Relaxed structures: Pd2B

In Pd2B, one Pd atom in 16 was replaced by Cd or In. All runs used one cell of 24 atoms, in which the atoms and the lattice relaxed.

Cd substituting for Pd in Pd2B (Pnnm), 1 in 16, relaxed in r2SCAN (our DFT code):
24
Lattice="-4.5795 5.241 0 -4.6757 -5.3349 0 4.6276 0.0469 6.3432" pbc="T T T"
Cd -3.643 -3.522 0
Pd -5.858 -1.793 0
B -0.22 -0.208 0
B -4.595 -0.035 0
Pd -3.4 1.756 0
Pd -5.818 3.249 0
Pd -3.466 -0.884 1.588
Pd -5.734 0.793 1.591
Pd -1.128 0.832 1.591
B -2.299 2.632 1.557
Pd -3.515 4.394 1.558
B -2.213 -2.614 1.733
Pd -1.134 3.539 3.079
Pd -3.447 -3.508 3.181
B -4.582 -0.018 3.167
B 0.045 0.029 3.177
Pd -3.399 1.78 3.163
Pd -1.182 -1.749 3.265
B -2.165 2.674 4.61
Pd -1.176 -4.456 4.752
B -2.347 -2.656 4.786
Pd -3.563 -0.893 4.785
Pd 1.162 -0.838 4.756
Pd -1.107 0.84 4.752

Cd substituting for Pd in Pd2B (Pnnm), 1 in 16, relaxed in PBEsol (our DFT code):
24
Lattice="-4.5586 5.2004 0 -4.6502 -5.2899 0 4.6044 0.0448 6.2787" pbc="T T T"
Cd -3.613 -3.498 0
Pd -5.814 -1.783 0
B -0.217 -0.193 0
B -4.573 -0.036 0
Pd -3.395 1.739 0
Pd -5.776 3.228 0
B -2.291 2.613 1.543
Pd -3.487 4.365 1.54
Pd -3.434 -0.874 1.571
Pd -5.722 0.781 1.574
Pd -1.132 0.829 1.58
B -2.206 -2.597 1.711
Pd -1.12 3.512 3.049
Pd -3.446 -3.476 3.149
B -4.56 -0.018 3.133
B 0.045 0.027 3.146
Pd -3.4 1.769 3.13
Pd -1.166 -1.733 3.23
B -2.16 2.648 4.568
Pd -1.178 -4.416 4.699
B -2.336 -2.632 4.735
Pd -3.533 -0.88 4.739
Pd 1.17 -0.83 4.708
Pd -1.118 0.826 4.705

Cd substituting for Pd in Pd2B (Pnnm), 1 in 16, relaxed in mBEEF (VASP):
24
Lattice="-4.5866 5.197 0 -4.6911 -5.2971 0 4.6389 0.0501 6.2914" pbc="T T T"
Cd -3.648 -3.494 0
Pd -5.885 -1.779 0
B -0.209 -0.207 0
B -4.61 -0.037 0
Pd -3.403 1.739 0
Pd -5.837 3.226 0
B -2.3 2.606 1.544
Pd -3.529 4.348 1.549
Pd -3.481 -0.878 1.576
Pd -5.735 0.792 1.581
Pd -1.126 0.821 1.576
B -2.225 -2.591 1.721
Pd -1.141 3.514 3.05
B -4.598 -0.023 3.141
Pd -3.395 1.756 3.139
Pd -3.447 -3.491 3.153
Pd -1.193 -1.733 3.242
B 0.041 0.027 3.15
B -2.173 2.656 4.57
Pd -1.178 -4.426 4.716
B -2.353 -2.641 4.747
Pd -3.581 -0.899 4.743
Pd 1.158 -0.828 4.716
Pd -1.096 0.843 4.711

Cd substituting for Pd in Pd2B (Pnnm), 1 in 16, relaxed in HSE06 (our DFT code):
24
Lattice="-4.6038 5.2139 0 -4.7072 -5.3131 0 4.6555 0.0496 6.2738" pbc="T T T"
Cd -3.656 -3.514 0
Pd -5.893 -1.796 0
B -0.224 -0.212 0
B -4.625 -0.036 0
Pd -3.422 1.748 0
Pd -5.855 3.238 0
B -2.313 2.616 1.538
Pd -3.538 4.367 1.543
Pd -3.489 -0.88 1.571
Pd -5.764 0.791 1.575
Pd -1.134 0.826 1.572
B -2.224 -2.598 1.721
Pd -1.141 3.523 3.045
Pd -3.468 -3.496 3.143
B -4.611 -0.021 3.131
B 0.044 0.028 3.143
Pd -3.416 1.768 3.13
Pd -1.193 -1.74 3.228
B -2.173 2.666 4.553
Pd -1.185 -4.438 4.702
B -2.365 -2.647 4.736
Pd -3.589 -0.897 4.731
Pd 1.167 -0.831 4.702
Pd -1.109 0.841 4.699

In substituting for Pd in Pd2B (Pnnm), 1 in 16, relaxed in r2SCAN (our DFT code):
24
Lattice="-4.5338 5.2978 0 -4.6233 -5.3868 0 4.5786 0.0445 6.3734" pbc="T T T"
In -3.615 -3.542 0
Pd -5.781 -1.817 0
B -0.243 -0.222 0
B -4.538 -0.03 0
Pd -3.358 1.768 0
Pd -5.756 3.284 0
Pd -3.428 -0.904 1.593
Pd -5.673 0.806 1.591
Pd -1.097 0.869 1.598
B -2.291 2.668 1.564
Pd -3.493 4.434 1.563
B -2.174 -2.646 1.757
Pd -1.134 3.591 3.086
Pd -3.403 -3.554 3.205
B -4.534 -0.02 3.174
B 0.045 0.024 3.2
Pd -3.359 1.788 3.168
Pd -1.179 -1.751 3.287
B -2.129 2.696 4.616
Pd -1.142 -4.474 4.775
B -2.335 -2.674 4.809
Pd -3.538 -0.908 4.81
Pd 1.151 -0.859 4.78
Pd -1.094 0.85 4.782

In substituting for Pd in Pd2B (Pnnm), 1 in 16, relaxed in PBEsol (our DFT code):
24
Lattice="-4.4979 5.2641 0 -4.5942 -5.359 0 4.546 0.0474 6.3084" pbc="T T T"
In -3.583 -3.543 0
Pd -5.729 -1.811 0
B -0.274 -0.212 0
B -4.499 -0.043 0
Pd -3.341 1.745 0
Pd -5.699 3.251 0
B -2.277 2.658 1.549
Pd -3.461 4.413 1.537
Pd -3.381 -0.901 1.578
Pd -5.646 0.786 1.572
Pd -1.105 0.87 1.594
B -2.153 -2.638 1.743
Pd -1.111 3.577 3.048
B -4.494 -0.022 3.14
Pd -3.354 1.784 3.137
Pd -3.402 -3.528 3.171
B 0.052 0.026 3.168
Pd -1.159 -1.735 3.261
B -2.105 2.674 4.565
Pd -1.153 -4.442 4.714
Pd 1.165 -0.854 4.73
Pd -1.1 0.834 4.736
B -2.325 -2.654 4.76
Pd -3.509 -0.898 4.771

In substituting for Pd in Pd2B (Pnnm), 1 in 16, relaxed in mBEEF (VASP):
24
Lattice="-4.5525 5.2349 0 -4.6571 -5.3354 0 4.6048 0.0502 6.3165" pbc="T T T"
In -3.635 -3.508 0
Pd -5.821 -1.81 0
B -0.236 -0.229 0
B -4.57 -0.035 0
Pd -3.373 1.748 0
Pd -5.797 3.239 0
Pd -3.513 4.377 1.55
Pd -3.458 -0.898 1.58
Pd -5.692 0.799 1.58
Pd -1.095 0.856 1.579
B -2.296 2.634 1.55
B -2.196 -2.615 1.746
B -4.564 -0.026 3.147
Pd -3.361 1.754 3.142
Pd -1.145 3.56 3.056
Pd -3.413 -3.531 3.174
B 0.041 0.024 3.17
Pd -1.198 -1.725 3.261
B -2.144 2.67 4.57
Pd -1.147 -4.429 4.738
Pd 1.147 -0.848 4.737
Pd -1.087 0.849 4.736
B -2.348 -2.651 4.767
Pd -3.565 -0.908 4.767

In substituting for Pd in Pd2B (Pnnm), 1 in 16, relaxed in HSE06 (our DFT code):
24
Lattice="-4.5798 5.2382 0 -4.6816 -5.3359 0 4.6307 0.0488 6.3043" pbc="T T T"
In -3.651 -3.512 0
Pd -5.851 -1.813 0
B -0.243 -0.23 0
B -4.596 -0.032 0
Pd -3.398 1.754 0
Pd -5.829 3.25 0
B -2.314 2.636 1.546
Pd -3.529 4.385 1.547
Pd -3.474 -0.896 1.576
Pd -5.728 0.799 1.578
Pd -1.108 0.852 1.576
B -2.2 -2.614 1.745
B -4.588 -0.026 3.139
Pd -3.386 1.759 3.139
Pd -1.148 3.555 3.055
Pd -3.437 -3.528 3.165
Pd -1.199 -1.732 3.249
B 0.043 0.023 3.165
B -2.149 2.673 4.559
Pd -1.159 -4.435 4.728
Pd 1.157 -0.847 4.728
Pd -1.097 0.848 4.726
B -2.365 -2.651 4.758
Pd -3.58 -0.902 4.757
